Hexagonal Ni2PAs from first principles

The starting structure is that of NiAs (P6_3/mmc), with 1/2 of the As replaced by P in one ordered arrangement.

How was it computed?
Structure relaxed by PBEsol in the program VASP. Also run on that structure: MS2 (GPAW). Relaxed separately: the machine-learned potential PET-OMat-S.

Computing times, on virtual CPUs of a shared server
Method | k-points | One run
PBEsol (VASP) | 12×12×7 | not given
MS2 (GPAW) | 12×12×7 | 25 min on 2 CPUs
PET-OMat-S | n/a | under 1 s on 1 CPU
One run is the wall time to compute the 4-atom cell from scratch, at fixed geometry with those k-points, plus any analysis of its bands, orbitals and charges, which differs between methods.

The density of states is a broadened average over interpolated bands, and can be 20% or more from the value at the Fermi level itself. The properties listed below are for a state with no moment on Ni. The formation energy's elemental references include orthorhombic P. The Fermi velocity is from interpolated bands, which at times puts it 10 to 20% too low.

Where are the atoms?
{"space_group": "P-6m2 (No. 187)", "abc_angstrom": [3.497, 3.497, 4.913], "angles": [90, 90, 120], "sites": [["P", "1d", 0.3333, 0.6667, 0.5], ["Ni", "2i", 0.6667, 0.3333, 0.2588], ["As", "1a", 0, 0, 0]]}

What does the calculation predict?
Property | PBEsol | PET-OMat-S | MS2
Formation energy (eV/atom) | −0.390 | −0.332 | n/a
Volume per atom (Å³) | 13.01 | 13.43 | n/a
Bulk modulus (GPa) | 168 | 150 | n/a
Density of states at E_F (states/eV per atom) | 0.49 | n/a | 0.40
Shear modulus (GPa) | 57 | 48 | n/a
Debye temperature from elasticity (K) | 401 | 373 | n/a
Highest phonon at Γ (cm⁻¹) | 313 | 301 | n/a
Mean Fermi velocity (10⁵ m/s) | 5.6 | n/a | 6.2

It has no band gap in PBEsol.

What is known of its stability?
At 0 K, PBEsol finds no imaginary vibration at the zone centre.